Relaxed structures: TaW3S6Te2

A uniaxial stress strained TaW3S6Te2 along [1-100]. Positive strain is tensile. The atoms and the rest of the lattice relaxed, so that the only stress is the imposed one.

TaW3S6Te2 (P3m1), -0.75% uniaxial strain along [1-100], relaxed in PBE+D3(BJ):
{"group": "Cm", "cell": {"a": 5.554, "b": 3.242, "c": 25.308, "beta": 90.02}, "sites": [["S", "2a", 0.1673, 0.5, 0.0697], ["S", "2a", 0.1674, 0.5, 0.1922], ["S", "2a", 0.1678, 0.5, 0.5651], ["S", "2a", 0.1679, 0.5, 0.6877], ["S", "2a", 0.3322, 0, 0.3065], ["S", "2a", 0.333, 0, 0.8001], ["Ta", "2a", 0.1672, 0.5, 0.8618], ["Te", "2a", 0.331, 0, 0.9487], ["Te", "2a", 0.3325, 0, 0.4443], ["W", "2a", 0.1666, 0.5, 0.3666], ["W", "2a", 0.3333, 0, 0.1309], ["W", "2a", 0.3338, 0, 0.6264]]}

TaW3S6Te2 (P3m1), +0.75% uniaxial strain along [1-100], relaxed in PBE+D3(BJ):
{"group": "Cm", "cell": {"a": 5.638, "b": 3.221, "c": 25.258, "beta": 90.02}, "sites": [["S", "2a", 0.1654, 0.5, 0.3065], ["S", "2a", 0.1664, 0.5, 0.8005], ["S", "2a", 0.3342, 0, 0.0697], ["S", "2a", 0.3342, 0, 0.5653], ["S", "2a", 0.3343, 0, 0.1921], ["S", "2a", 0.3344, 0, 0.6877], ["Ta", "2a", 0.3338, 0, 0.862], ["Te", "2a", 0.1646, 0.5, 0.9484], ["Te", "2a", 0.1657, 0.5, 0.4441], ["W", "2a", 0.167, 0.5, 0.1309], ["W", "2a", 0.167, 0.5, 0.6265], ["W", "2a", 0.333, 0, 0.3665]]}

TaW3S6Te2 (P3m1), +1.5% uniaxial strain along [1-100], relaxed in PBE+D3(BJ):
{"group": "Cm", "cell": {"a": 5.68, "b": 3.216, "c": 25.214, "beta": 90.05}, "sites": [["S", "2a", 0.1651, 0.5, 0.8009], ["S", "2a", 0.1651, 0.5, 0.3065], ["S", "2a", 0.3338, 0, 0.0695], ["S", "2a", 0.3342, 0, 0.1919], ["S", "2a", 0.3362, 0, 0.5654], ["S", "2a", 0.3366, 0, 0.6878], ["Ta", "2a", 0.3328, 0, 0.8622], ["Te", "2a", 0.162, 0.5, 0.948], ["Te", "2a", 0.1658, 0.5, 0.444], ["W", "2a", 0.1663, 0.5, 0.1307], ["W", "2a", 0.1687, 0.5, 0.6266], ["W", "2a", 0.3335, 0, 0.3664]]}

TaW3S6Te2 (P3m1), +1.5% uniaxial strain along [1-100], other dimensions held, relaxed in PBE+D3(BJ):
{"group": "Cm", "cell": {"a": 5.68, "b": 3.231, "c": 25.301, "beta": 90.0}, "sites": [["S", "2a", 0.1655, 0.5, 0.3068], ["S", "2a", 0.166, 0.5, 0.8013], ["S", "2a", 0.3344, 0, 0.0697], ["S", "2a", 0.3344, 0, 0.1915], ["S", "2a", 0.3349, 0, 0.6876], ["S", "2a", 0.3349, 0, 0.5658], ["Ta", "2a", 0.3332, 0, 0.8623], ["Te", "2a", 0.163, 0.5, 0.9475], ["Te", "2a", 0.1658, 0.5, 0.4437], ["W", "2a", 0.1669, 0.5, 0.1306], ["W", "2a", 0.1675, 0.5, 0.6267], ["W", "2a", 0.3334, 0, 0.3665]]}
